Tetragonal SrCuGa2Al from first principles

The starting structure is a calculated one from the Alexandria database (agm005021192).

How was it computed?
Our DFT code relaxed the cell in r2SCAN, with our DFT code's soft PAW datasets, plane waves to 500 eV, Gaussian smearing of 0.1 eV. A copy was also relaxed with PBEsol (our DFT code) and the machine-learned potential MACE-MPA-0.

Computing times, on virtual CPUs of a shared AMD EPYC server
Method | k-points | One run
r2SCAN (our DFT code) | 9×9×9 | 56 s on 1 CPU
r2SCAN (VASP) | 9×9×9 | not given
PBEsol (our DFT code) | 9×9×9 | 39 s on 1 CPU
MS-B86bl (VASP) | 9×9×9 | not given
r2SCAN+SOC (our DFT code) | 9×9×9 | 1.8 min on 1 CPU
HSE06 (our DFT code) | 9×9×9 | 57 s on 8 CPUs
MACE-MPA-0 | n/a | under 1 s on 1 CPU
One run is the wall time to compute the 5-atom cell from scratch, at fixed geometry with those k-points, plus any analysis of its bands, orbitals and charges, which differs between methods.

The density of states is a broadened average over interpolated bands, and can be 20% or more from the value at the Fermi level itself.

Where are the atoms?
Tetragonal, I-4m2 (No. 119), with a = 4.247 Å, c = 10.927 Å
Al 2d (1/2, 0, 1/4)
Cu 2c (0, 1/2, 1/4)
Ga 4e (0, 0, 0.3810)
Sr 2a (0, 0, 0)

What is known of its stability?
At 0 K, PBEsol finds no imaginary vibration at the zone centre.

What does the calculation predict?
Formation energy (eV/atom): r2SCAN gives −0.404, PBEsol gives −0.370, MACE-MPA-0 gives −0.366
Volume per atom (Å³): r2SCAN gives 19.71, PBEsol gives 19.24, MACE-MPA-0 gives 20.27
Bulk modulus (GPa): PBEsol gives 68, MACE-MPA-0 gives 55
Density of states at E_F (states/eV per atom): r2SCAN gives 0.33, PBEsol gives 0.36
Shear modulus (GPa): PBEsol gives 39, MACE-MPA-0 gives 31
Debye temperature from elasticity (K): PBEsol gives 330, MACE-MPA-0 gives 296
Highest phonon at Γ (cm⁻¹): PBEsol gives 278, MACE-MPA-0 gives 249

It has no band gap in r2SCAN. It has none in HSE06 either.